Relaxed structures: CuInO2

Films of CuInO2 with (11-20) faces were cut to different thicknesses. Each has the bulk's composition, and bare surfaces. The in-plane lattice was held at the bulk's, and all atoms relaxed.

CuInO2 (P63/mmc), relaxed in PBEsol (Quantum ESPRESSO):
{"group": "P6_3/mmc", "cell": {"a": 3.297, "c": 11.513}, "sites": [["Cu", "2c", "1/3", "2/3", 0.25], ["In", "2a", 0, 0, 0], ["O", "4f", "1/3", "2/3", 0.0917]]}

The (11-20) surface of CuInO2 (P63/mmc), 5.0 Å film, relaxed in PBEsol (Quantum ESPRESSO):
24
Lattice="11.5132 0 0 0 5.7144 0 0 0 16.3104" pbc="T T F"
O 6.818 1.14 6.522
O 10.451 1.14 6.522
O 1.062 4.574 6.522
O 4.695 4.574 6.522
In 0 2.857 6.593
In 5.757 2.857 6.593
Cu 8.635 1.296 6.69
Cu 2.878 4.419 6.69
In 0 0 8.155
In 5.757 0 8.155
O 1.087 1.827 8.155
O 4.669 1.827 8.155
Cu 2.878 1.932 8.155
Cu 8.635 3.782 8.155
O 6.844 3.887 8.155
O 10.426 3.887 8.155
Cu 8.635 1.296 9.62
Cu 2.878 4.419 9.62
In 0 2.857 9.717
In 5.757 2.857 9.717
O 6.818 1.14 9.788
O 10.451 1.14 9.788
O 1.062 4.574 9.788
O 4.695 4.574 9.788

The (11-20) surface of CuInO2 (P63/mmc), 6.6 Å film, relaxed in PBEsol (Quantum ESPRESSO):
32
Lattice="11.5132 0 0 0 5.7144 0 0 0 17.9656" pbc="T T F"
O 6.818 1.15 6.48
O 10.451 1.15 6.48
O 1.062 4.565 6.48
O 4.695 4.565 6.48
Cu 8.635 1.29 6.682
In 0 2.857 6.713
In 5.757 2.857 6.713
Cu 2.878 4.424 6.682
In 0 0 7.997
In 5.757 0 7.997
O 1.069 1.855 8.255
Cu 2.878 1.888 8.338
O 4.687 1.855 8.255
Cu 8.635 3.826 8.338
O 6.826 3.86 8.255
O 10.444 3.86 8.255
Cu 8.635 0.969 9.628
Cu 2.878 4.745 9.628
O 6.826 1.003 9.711
O 10.444 1.003 9.711
O 1.069 4.712 9.711
O 4.687 4.712 9.711
In 0 2.857 9.969
In 5.757 2.857 9.969
In 0 0 11.253
In 5.757 0 11.253
Cu 2.878 1.567 11.284
Cu 8.635 4.148 11.284
O 1.062 1.708 11.486
O 4.695 1.708 11.486
O 6.818 4.007 11.486
O 10.451 4.007 11.486

The (11-20) surface of CuInO2 (P63/mmc), 8.3 Å film, relaxed in PBEsol (Quantum ESPRESSO):
40
Lattice="11.5132 0 0 0 5.7144 0 0 0 19.6208" pbc="T T F"
O 6.82 1.139 6.515
O 10.45 1.139 6.515
O 1.063 4.576 6.515
O 4.693 4.576 6.515
In 0 2.857 6.637
In 5.757 2.857 6.637
Cu 8.635 1.291 6.692
Cu 2.878 4.423 6.692
In 0 0 8.089
In 5.757 0 8.089
O 1.074 1.862 8.196
O 4.683 1.862 8.196
O 6.83 3.852 8.196
O 10.439 3.852 8.196
Cu 2.878 1.915 8.28
Cu 8.635 3.799 8.28
O 6.804 0.953 9.81
Cu 8.635 0.98 9.81
O 10.466 0.953 9.81
In 0 2.857 9.81
In 5.757 2.857 9.81
Cu 2.878 4.734 9.81
O 1.047 4.761 9.81
O 4.71 4.761 9.81
Cu 2.878 1.915 11.341
Cu 8.635 3.799 11.341
O 1.074 1.862 11.425
O 4.683 1.862 11.425
O 6.83 3.852 11.425
O 10.439 3.852 11.425
In 0 0 11.531
In 5.757 0 11.531
Cu 8.635 1.291 12.929
Cu 2.878 4.423 12.929
In 0 2.857 12.983
In 5.757 2.857 12.983
O 6.82 1.139 13.106
O 10.45 1.139 13.106
O 1.063 4.576 13.106
O 4.693 4.576 13.106
